Relaxed structures: MgCd4Se5

Films of MgCd4Se5 with (11-20) faces were cut to different thicknesses. Each has the bulk's composition, and bare surfaces. Indices refer to the conventional cell of the ordered crystal (R3m). On the cubic axes of the simpler crystal in which Mg and Cd aren't told apart, (11-20) is of the type {110}. The in-plane lattice was held at the bulk's, and all atoms relaxed.

The (11-20) surface of MgCd4Se5 (R3m), 4.4 Å film, relaxed in PBE (VASP):
20
Lattice="17.9396 0 0 -1.059 7.4749 0 0 0 15.1794" pbc="T T F"
Se 16.662 1.303 6.292
Se 9.347 2.792 6.26
Se 1.935 4.276 6.262
Se 5.113 7.27 6.26
Se 12.574 5.757 6.398
Cd 7.009 2.091 7.237
Cd -0.405 3.6 7.238
Cd 2.771 6.574 7.233
Mg 14.443 0.521 7.271
Cd 10.204 5.058 7.281
Cd 10.734 1.321 7.899
Cd 3.301 2.837 7.947
Mg 13.913 4.259 7.908
Cd 6.48 5.829 7.942
Cd -0.934 7.337 7.941
Se 13.103 2.02 8.782
Se 2.465 0.539 8.918
Se 5.643 3.533 8.919
Se 16.132 5.04 8.887
Se 8.817 6.53 8.92

The (11-20) surface of MgCd4Se5 (R3m), 6.5 Å film, relaxed in PBE (VASP):
30
Lattice="17.9396 0 0 -1.059 7.4749 0 0 0 17.3587" pbc="T T F"
Se 16.785 1.109 6.325
Se 9.53 2.628 6.321
Se 2.086 4.108 6.313
Se 5.254 7.11 6.316
Se 12.726 5.662 6.451
Mg 14.381 0.599 6.931
Cd 7.041 2.075 6.907
Cd -0.394 3.54 6.894
Cd 10.236 5.068 6.931
Cd 2.766 6.562 6.908
Cd 17.686 0.17 8.679
Se 2.454 0.504 8.679
Cd 10.433 1.69 8.679
Se 13.15 2.022 8.679
Cd 2.969 3.172 8.679
Se 5.674 3.498 8.679
Mg 13.599 4.632 8.679
Se 16.19 4.965 8.679
Cd 6.141 6.176 8.679
Se 8.842 6.502 8.679
Mg 14.381 0.599 10.428
Cd 10.236 5.068 10.428
Cd 7.041 2.075 10.452
Cd -0.394 3.54 10.465
Cd 2.766 6.562 10.45
Se 12.726 5.662 10.908
Se 16.785 1.109 11.033
Se 9.53 2.628 11.038
Se 2.086 4.108 11.045
Se 5.254 7.11 11.043

The (11-20) surface of MgCd4Se5 (R3m), 8.7 Å film, relaxed in PBE (VASP):
40
Lattice="17.9396 0 0 -1.059 7.4749 0 0 0 19.5381" pbc="T T F"
Se 16.777 1.129 6.275
Se 9.512 2.649 6.267
Se 2.048 4.129 6.252
Se 5.249 7.129 6.253
Se 12.723 5.659 6.442
Cd 7.077 2.038 7.027
Cd -0.378 3.51 7.025
Cd 2.818 6.515 7.018
Mg 14.451 0.539 7.1
Cd 10.269 5.026 7.06
Cd 17.814 0.076 8.47
Cd 10.512 1.605 8.49
Cd 3.049 3.081 8.468
Cd 6.234 6.082 8.477
Mg 13.636 4.566 8.571
Se 2.525 0.453 8.775
Se 13.183 1.983 8.782
Se 5.708 3.454 8.77
Se 16.209 4.926 8.784
Se 8.891 6.461 8.782
Se 16.738 1.189 10.754
Se 9.42 2.723 10.756
Se 1.996 4.191 10.764
Se 12.654 5.721 10.756
Se 5.179 7.192 10.769
Mg 14.165 0.829 10.967
Cd 9.983 5.343 11.048
Cd 6.763 2.345 11.061
Cd 17.284 3.813 11.068
Cd 2.519 6.818 11.071
Mg 13.922 4.277 12.438
Cd 10.798 1.289 12.478
Cd 3.347 2.778 12.52
Cd 6.548 5.776 12.511
Cd -0.908 7.247 12.513
Se 13.252 1.921 13.096
Se 2.577 0.392 13.286
Se 5.778 3.392 13.286
Se 16.248 4.867 13.263
Se 8.982 6.386 13.271
